Relaxed structures: HfSiO4

In HfSiO4, a fraction x of the Hf atoms was replaced by Zr. Every composition used one cell of 12 atoms with 2 of these sites, and the atoms and the lattice relaxed.

HfZrSi2O8 (I-4m2), relaxed in PBEsol (VASP):
{"group": "I-4m2", "cell": {"a": 6.59, "c": 5.973}, "sites": [["Hf", "2c", 0, 0.5, 0.25], ["O", "8i", 0, 0.186, 0.3193], ["O", "8i", 0, 0.3161, 0.9329], ["Si", "2b", 0, 0, 0.5], ["Si", "2d", 0, 0.5, 0.75], ["Zr", "2a", 0, 0, 0]]}
